AlB2NSb2 (P3m1)

This crystal was derived from GaB2NAs2 (P3m1; itself made from BAs by substitution) by replacing As by Sb, then replacing Ga by Al.

How was it computed?
The geometry is from r2SCAN (our DFT code, 500 eV cutoff) under symmetry constraints. Values from the hybrid HSE06 (our DFT code) and PBEsol (our DFT code) follow a separate relaxation.

Computing times, on virtual CPUs of a shared AMD EPYC server
Method | k-points | One run
r2SCAN (our DFT code) | 13×13×5 | 58 s on 1 CPU
PBEsol (our DFT code) | 13×13×5 | 33 s on 1 CPU
r2SCAN+SOC (VASP) | 13×13×5 | not given
rMS-RPBEl (VASP) | 13×13×5 | not given
HSE06 (our DFT code) | 11×11×4 | 54 s on 4 CPUs
RPA@r2SCAN (VASP) | n/a | not given
One run is the wall time to compute the 6-atom cell from scratch, at fixed geometry with those k-points, plus any analysis of its bands, orbitals and charges, which differs between methods. The RPA's time for a cell covers about twenty starts of its program, on the primitive cell and several k-meshes, which count as one run.

HSE06 tends to make a metal's bands too wide and its moments too large, so a GGA is often nearer to measurement. The density of states is a broadened average over interpolated bands, and can be 20% or more from the value at the Fermi level itself.

Where are the atoms?
The crystal is trigonal (P3m1). Its primitive cell in extended XYZ format, in Å:
6
Lattice="3.5317 0 0 -1.7658 3.0585 0 0 0 8.7929" pbc="T T T"
B 0 0 2.071
B 0 2.039 7.677
N 0 2.039 6.09
Al 1.766 1.02 5.611
Sb 0 0 8.616
Sb 1.766 1.02 2.908

What is known of its stability?
At 0 K, PBEsol finds no imaginary vibration at the zone centre. The RPA's numerical error is about 5 meV per atom in a crystal with a clear gap and 15 in one without, or at times three times that, so it doesn't resolve smaller differences. In RPA@r2SCAN (VASP), at the r2SCAN geometry, this crystal's formation energy from the elements is −0.070 eV/atom.

What does the calculation predict?
Formation energy (eV/atom): r2SCAN gives −0.008, HSE06 gives 0.014, PBEsol gives 0.026
Volume per atom (Å³): r2SCAN gives 15.83, HSE06 gives 15.66, PBEsol gives 15.68
Bulk modulus (GPa): r2SCAN gives 113, HSE06 gives 118, PBEsol gives 109
Density of states at E_F (states/eV per atom): r2SCAN gives 0.05, HSE06 gives 0.03, PBEsol gives 0.10
Shear modulus (GPa): r2SCAN gives 78, HSE06 gives 81, PBEsol gives 69
Debye temperature from elasticity (K): r2SCAN gives 501, HSE06 gives 508, PBEsol gives 470

It has no band gap in r2SCAN, and the states at the Fermi level are mainly B p and Sb p. It has none in HSE06 either.